Relaxed structures: Ga3As2Sb

Films of Ga3As2Sb with (010) faces were cut to different thicknesses. Each has the bulk's composition, and bare surfaces. Indices refer to the conventional cell of the ordered crystal (Cc). On the hexagonal axes of the simpler crystal in which As and Sb aren't told apart, (010) is of the type {10-10}. The in-plane lattice was held at the bulk's, and all atoms relaxed.

Ga3As2Sb (Cc), relaxed in PBEsol (GPAW):
{"group": "Cc", "cell": {"a": 12.319, "b": 7.112, "c": 7.911, "beta": 121.14}, "sites": [["As", "4a", 0.1251, 0.4201, 0.1337], ["As", "4a", 0.2918, 0.0794, 0.6196], ["Ga", "4a", 0.094, 0.0961, 0.0099], ["Ga", "4a", 0.2424, 0.4103, 0.5037], ["Ga", "4a", 0.4141, 0.0689, 0.9868], ["Sb", "4a", 0.4586, 0.4137, 0.1244]]}

The (010) surface of Ga3As2Sb (Cc), 3.6 Å film, relaxed in PBEsol (GPAW):
12
Lattice="10.6561 0 0 -1.1438 7.8277 0 0 0 14.3676" pbc="T T F"
Sb 4.605 2.49 6.026
As 7.8 5.121 6.334
As 0.241 7.701 6.356
Ga 2.215 2.063 7.028
Ga 5.533 4.687 7.079
Ga 8.63 7.276 7.104
Ga 6.105 0.773 7.289
Ga 9.202 3.362 7.263
Ga 1.643 5.977 7.339
As 8.372 1.207 8.034
As 0.813 3.788 8.011
Sb 4.033 6.404 8.342

The (010) surface of Ga3As2Sb (Cc), 7.1 Å film, relaxed in PBEsol (GPAW):
24
Lattice="10.6561 0 0 -1.1438 7.8277 0 0 0 17.9238" pbc="T T F"
Sb 4.444 2.714 6.143
As 1.262 0.001 6.366
As 7.708 5.218 6.401
Ga 6.036 0.944 7.071
Ga 1.503 6.04 7.165
Ga 9.124 3.494 7.275
Ga 2.463 1.75 7.663
Ga 5.782 4.382 7.707
Sb 4.03 6.415 7.734
Ga 8.804 7.066 7.653
As 8.339 1.234 7.835
As 0.84 3.763 7.805
As 3.011 1.234 10.088
As 6.168 3.763 10.119
Ga 0.454 4.382 10.217
Sb 9.358 6.415 10.19
Ga 7.791 1.75 10.261
Ga 3.476 7.066 10.27
Ga 3.796 3.494 10.649
Ga 6.831 6.04 10.759
Ga 0.708 0.944 10.853
As 2.38 5.218 11.523
As 6.59 0.001 11.558
Sb 9.772 2.714 11.781

The (010) surface of Ga3As2Sb (Cc), 10.7 Å film, relaxed in PBEsol (GPAW):
36
Lattice="10.6561 0 0 -1.1438 7.8277 0 0 0 21.48" pbc="T T F"
Sb 4.399 2.747 6.187
As 1.265 0.033 6.361
As 7.679 5.24 6.378
Ga 5.99 0.957 7.05
Ga 9.105 3.529 7.245
Ga 1.5 6.07 7.154
Ga 8.777 7.102 7.6
Ga 2.442 1.758 7.712
Ga 5.774 4.415 7.724
As 8.305 1.256 7.769
As 0.837 3.783 7.754
Sb 4.017 6.437 7.812
As 2.966 1.288 10.123
As 6.129 3.801 10.105
Ga 0.379 4.529 10.101
Sb 9.294 6.493 10.102
Ga 7.67 1.816 10.151
Ga 3.404 7.193 10.294
Ga 3.976 3.279 11.186
Ga 7.098 5.73 11.329
Ga 0.951 0.615 11.379
Sb 9.866 2.579 11.378
As 2.394 5.202 11.357
As 5.557 7.715 11.375
Sb 4.589 2.523 13.668
As 7.733 5.17 13.711
As 0.265 7.696 13.726
Ga 6.346 0.501 13.756
Ga 1.87 5.672 13.768
Ga 9.349 3.188 13.88
Ga 8.533 7.442 14.235
Ga 2.072 2.156 14.326
Ga 5.419 4.871 14.43
As 8.251 1.327 15.102
As 0.693 3.947 15.119
Sb 3.827 6.661 15.293
